Crystal record: Ni2TaCo6Al3 (Pmm2)

Ni2TaCo6Al3 was built from Ti2TaCo6Al3 (Pmm2; itself made from TiCo3 by substitution) by replacing Ti by Ni.

We optimised the atoms and lattice with plane-wave PBEsol in our DFT code, keeping the symmetry. For comparison we relaxed it with the machine-learned potential MACE-MPA-0.

Computing times, on virtual CPUs of a shared Intel Xeon (Granite Rapids) server
Method | k-points | One run
PBEsol (our DFT code) | 8×9×3 | 82 s on 12 CPUs
MACE-MPA-0 | n/a | under 1 s on 1 CPU
One run is the wall time to compute the 12-atom cell from scratch, at fixed geometry with those k-points, plus any analysis of its bands, orbitals and charges, which differs between methods.

The density of states is a broadened average over interpolated bands, and can be 20% or more from the value at the Fermi level itself. Bulk Ni2TaCo6Al3 was computed with parallel spins. At its relaxed geometry under PBEsol, one antiparallel start ends within 15 meV per magnetic atom, so the true order is left open.

The crystal is orthorhombic (Pmm2). Its primitive cell in extended XYZ format, in Å:
12
Lattice="0 3.5862 0 3.4202 0 0 0 0 -11.3334" pbc="T T T"
Al 0 1.793 -2.02
Al 1.71 1.793 -4.011
Al 0 1.793 -9.154
Ni 0 0 -3.912
Ni 0 0 -7.444
Co 1.71 1.793 -11.284
Co 1.71 0 -1.92
Co 0 1.793 -5.801
Co 1.71 0 -5.778
Co 1.71 1.793 -7.394
Co 1.71 0 -9.349
Ta 0 0 -11.268

At 0 K, MACE-MPA-0 finds a vibration that is very soft or unstable.

Property | Method and value
Formation energy (eV/atom) | PBEsol gives −0.272, MACE-MPA-0 gives −0.256
Spin moment per atom (μB) | PBEsol gives 0.37
Volume per atom (Å³) | PBEsol gives 11.58, MACE-MPA-0 gives 11.98
Bulk modulus (GPa) | MACE-MPA-0 gives 179
Density of states within 0.4 eV of E_F (states/eV per atom) | PBEsol gives 0.82

It has no band gap in PBEsol, and the states at the Fermi level are mainly Co d. The force field EAM disagrees on the bulk modulus, giving 133 GPa. Local-orbital PBE in the program CP2K has no result, as it didn't converge within the allowed steps. r2SCAN in our DFT code has no result, as it didn't converge within the allowed steps.